Relaxed structures: Pb2SSe

One point defect at a time was put into Pb2SSe: S vacancy (site 2 of 3); Pb vacancy (site 2 of 6); H interstitial. The perfect cell has 36 atoms. Its lattice was held, and the atoms relaxed.

Pb2SSe (Cm), relaxed in r2SCAN:
{"group": "Cm", "cell": {"a": 14.264, "b": 4.295, "c": 12.188, "beta": 115.38}, "sites": [["Pb", "2a", 0.0004, 0, 0.9995], ["Pb", "2a", 0.0062, 0, 0.5031], ["Pb", "2a", 0.1671, 0.5, 0.3297], ["Pb", "2a", 0.1724, 0.5, 0.8341], ["Pb", "2a", 0.3262, 0, 0.1581], ["Pb", "2a", 0.3292, 0, 0.6676], ["S", "2a", 0.1631, 0.5, 0.0843], ["S", "2a", 0.1685, 0.5, 0.5878], ["S", "2a", 0.3343, 0, 0.9177], ["Se", "2a", 0.0016, 0, 0.7515], ["Se", "2a", 0.3348, 0, 0.4179], ["Se", "2a", 0.4962, 0.5, 0.2484]]}

Pb2SSe (Cm), relaxed in PBEsol:
{"group": "Cm", "cell": {"a": 14.08, "b": 4.243, "c": 12.015, "beta": 115.27}, "sites": [["Pb", "2a", 0.0069, 0, 0.5036], ["Pb", "2a", 0.1668, 0.5, 0.332], ["Pb", "2a", 0.1728, 0.5, 0.8361], ["Pb", "2a", 0.3251, 0, 0.1584], ["Pb", "2a", 0.3294, 0, 0.6683], ["Pb", "2a", 0.5, 0.5, 0.9997], ["S", "2a", 0.1626, 0.5, 0.082], ["S", "2a", 0.1686, 0.5, 0.5853], ["S", "2a", 0.335, 0, 0.9177], ["Se", "2a", 0.0016, 0, 0.7509], ["Se", "2a", 0.3355, 0, 0.418], ["Se", "2a", 0.4957, 0.5, 0.248]]}

A neutral S vacancy (site 2 of 3) in Pb2SSe (Cm), 36-atom cell, relaxed in r2SCAN:
35
Lattice="7.1317 -6.443 -0.0118 7.1317 6.443 -0.0118 -5.205 0 11.0202" pbc="T T T"
S 8.963 -4.356 0.939
S 8.963 0.06 0.939
S 9.033 4.295 0.922
Pb 3.846 -0.003 1.71
Pb 10.978 2.15 1.698
Pb 10.935 -2.148 1.824
Se 5.802 -2.148 2.759
Se 12.906 -0.007 2.754
Se 5.774 2.155 2.766
Pb 0.712 -2.148 3.595
Pb 7.861 -0.006 3.587
Pb 0.729 2.153 3.599
S 9.787 -2.148 4.288
S 2.543 -0.008 4.633
S 9.675 2.155 4.621
Pb 4.458 -2.148 5.427
Pb 11.593 -0.002 5.433
Pb 4.461 2.15 5.445
Se 6.427 4.295 6.43
Se 6.433 -4.306 6.466
Se 6.433 0.01 6.466
Pb 1.321 -4.291 7.27
Pb 1.321 -0.004 7.27
Pb 1.168 4.295 7.667
Se 3.299 -2.148 8.313
Se -3.867 0.026 8.364
Se 3.265 2.122 8.352
Pb -1.885 -2.148 9.222
Pb 5.364 -0.081 9.172
Pb -1.768 2.228 9.184
S -0.001 -4.296 10.165
S -0.001 0 10.165
Pb 1.945 -6.413 10.961
Pb 1.929 -2.148 10.981
Pb 1.945 2.118 10.961

A neutral S vacancy (site 2 of 3) in Pb2SSe (Cm), 36-atom cell, relaxed in PBEsol:
35
Lattice="7.0398 -6.3642 -0.0029 7.0398 6.3642 -0.0029 -5.1243 0 10.8676" pbc="T T T"
S 8.885 -4.281 0.891
S 8.885 0.038 0.891
S 8.918 4.243 0.882
Pb 3.765 0.002 1.746
Pb 10.805 2.119 1.744
Pb 10.744 -2.121 1.835
Se 5.739 -2.121 2.709
Se 12.762 -0.001 2.697
Se 5.722 2.123 2.699
Pb 0.696 -2.121 3.579
Pb 7.737 0.007 3.583
Pb 0.697 2.115 3.586
S 9.629 -2.121 4.357
S 2.538 -0.005 4.517
S 9.578 2.127 4.514
Pb 4.404 -2.121 5.382
Pb 11.442 0.006 5.384
Pb 4.402 2.115 5.387
Se 6.364 4.243 6.321
Se 6.386 -4.237 6.357
Se 6.386 -0.006 6.357
Pb 1.286 -4.237 7.235
Pb 1.286 -0.006 7.235
Pb 1.206 4.243 7.511
Se 3.276 -2.121 8.186
Se -3.773 0.03 8.218
Se 3.267 2.092 8.215
Pb -1.841 -2.121 9.134
Pb 5.278 -0.058 9.116
Pb -1.761 2.18 9.119
S 0.039 -4.253 9.978
S 0.039 0.011 9.978
Pb 8.937 -0.016 10.816
Pb 1.898 2.137 10.819
Pb 1.924 -2.121 10.857

A neutral Pb vacancy (site 2 of 6) in Pb2SSe (Cm), 36-atom cell, relaxed in r2SCAN:
35
Lattice="7.1317 -6.443 -0.0118 7.1317 6.443 -0.0118 -5.205 0 11.0202" pbc="T T T"
Pb 7.112 -2.138 0.009
Pb 0.086 0 0.045
Pb 7.112 2.138 0.009
S 8.949 -4.168 0.829
S 8.949 4.168 0.829
S 9.091 0 0.91
Pb 10.957 -2.214 1.762
Pb 10.957 2.214 1.762
Se 12.929 0 2.708
Se 5.894 -2.198 2.788
Se 5.894 2.198 2.788
Pb 0.726 -2.145 3.605
Pb 7.809 0 3.605
Pb 0.726 2.145 3.605
S 2.58 -4.278 4.592
S 2.58 4.278 4.592
S 2.621 0 4.71
Pb 4.417 -2.078 5.409
Pb 11.613 0 5.443
Pb 4.417 2.078 5.409
Se 6.445 -4.291 6.401
Se 6.462 0 6.403
Se 6.445 4.291 6.401
Pb 1.279 -4.267 7.324
Pb 1.261 0 7.346
Pb 1.279 4.267 7.324
Se 3.263 -2.141 8.275
Se -3.882 0 8.287
Se 3.263 2.141 8.275
Pb -1.851 -2.077 9.328
Pb 5.251 0 9.264
Pb -1.851 2.077 9.328
S -0.027 0 9.991
S 0.012 -4.291 10.139
S 0.012 4.291 10.139

A neutral Pb vacancy (site 2 of 6) in Pb2SSe (Cm), 36-atom cell, relaxed in PBEsol:
35
Lattice="7.0398 -6.3642 -0.0029 7.0398 6.3642 -0.0029 -5.1243 0 10.8676" pbc="T T T"
Pb 7.012 -2.092 0.016
Pb 0.089 0 0.043
Pb 7.012 2.092 0.016
S 8.84 -4.122 0.829
S 8.84 4.122 0.829
S 8.964 0 0.906
Pb 10.81 -2.188 1.766
Pb 10.81 2.188 1.766
Se 5.811 -2.169 2.749
Se 12.762 0 2.679
Se 5.811 2.169 2.749
Pb 0.728 -2.105 3.564
Pb 7.716 0 3.578
Pb 0.728 2.105 3.564
S 9.59 -2.124 4.517
S 9.59 2.124 4.517
S 2.562 0 4.62
Pb 4.362 -2.059 5.343
Pb 4.362 2.059 5.343
Pb 11.465 0 5.387
Se 6.355 -4.224 6.315
Se 6.378 0 6.323
Se 6.355 4.224 6.315
Pb 1.267 -4.219 7.246
Pb 1.257 0 7.244
Pb 1.267 4.219 7.246
Se 3.251 -2.13 8.174
Se -3.811 0 8.169
Se 3.251 2.13 8.174
Pb -1.811 -2.063 9.207
Pb 5.202 0 9.153
Pb -1.811 2.063 9.207
S 0.016 0 9.886
S 0.041 -4.249 9.995
S 0.041 4.249 9.995

A neutral H interstitial in Pb2SSe (Cm), 36-atom cell, relaxed in r2SCAN:
37
Lattice="7.1317 -6.443 -0.0118 7.1317 6.443 -0.0118 -5.205 0 11.0202" pbc="T T T"
Pb 0.051 0.047 0.016
Pb 7.169 2.119 0.004
S 1.957 -2.151 0.892
S 9.081 0.011 0.856
S 1.943 2.136 0.892
Pb 10.934 -2.103 1.586
Pb 3.858 -4.251 1.783
Pb 3.841 -0.033 1.793
Se 5.855 -2.147 2.714
Se 12.95 -0.017 2.705
Se 5.801 2.178 2.719
Pb 7.786 0.183 3.479
Pb 0.738 -2.14 3.647
Pb 0.702 2.034 3.573
S 2.604 -0.019 4.534
S 9.733 2.156 4.514
S 2.677 4.249 4.463
H 8.668 -1.869 5.122
Pb 4.502 -2.166 5.439
Pb 4.528 -6.373 5.484
Pb 4.554 2.004 5.538
Se 6.534 -0.051 6.383
Se -0.632 2.147 6.413
Se 6.469 4.284 6.384
Pb 1.308 -4.29 7.33
Pb 1.293 -0.043 7.348
Pb 1.268 4.24 7.657
Se 3.312 -2.16 8.256
Se -3.839 -0.02 8.282
Se 3.308 2.125 8.28
Pb 5.259 0.022 9.201
Pb -1.898 2.09 9.229
Pb -1.843 -2.152 9.264
S 0.069 -4.301 10.079
S 0.062 -0.01 10.082
S 0.038 4.281 10.139
Pb 1.924 -2.157 10.971

A neutral H interstitial in Pb2SSe (Cm), 36-atom cell, relaxed in PBEsol:
37
Lattice="7.0398 -6.3642 -0.0029 7.0398 6.3642 -0.0029 -5.1243 0 10.8676" pbc="T T T"
Pb 0.051 0.033 0.015
Pb 7.074 2.098 0.01
S 8.97 0.016 0.829
S 1.919 2.109 0.88
S 8.963 4.239 0.875
Pb 10.787 -2.073 1.616
Pb 10.856 2.158 1.743
Pb 3.792 -0.029 1.759
Se 5.793 -2.12 2.686
Se 12.776 -0.023 2.688
Se 5.701 2.174 2.691
Pb 7.68 0.192 3.416
Pb 0.697 2.027 3.549
Pb 0.734 -2.112 3.592
S 2.619 4.193 4.447
S 2.57 -0.019 4.501
S 9.606 2.124 4.474
H 8.509 -1.706 5.061
Pb 4.464 -6.311 5.412
Pb 4.444 -2.146 5.366
Pb 4.509 1.966 5.476
Se 6.488 -0.077 6.275
Se -0.615 2.119 6.323
Se 6.384 4.226 6.302
Pb 1.315 -4.244 7.219
Pb 1.297 -0.047 7.239
Pb 1.28 4.162 7.543
Se 3.29 -2.139 8.148
Se -3.777 -0.025 8.169
Se 3.288 2.083 8.181
Pb -1.797 -2.131 9.136
Pb 5.232 0.002 9.085
Pb -1.849 2.065 9.12
S 0.08 -4.254 9.953
S 0.069 -0.011 9.968
S 0.049 4.225 10.02
Pb 1.926 -2.136 10.826
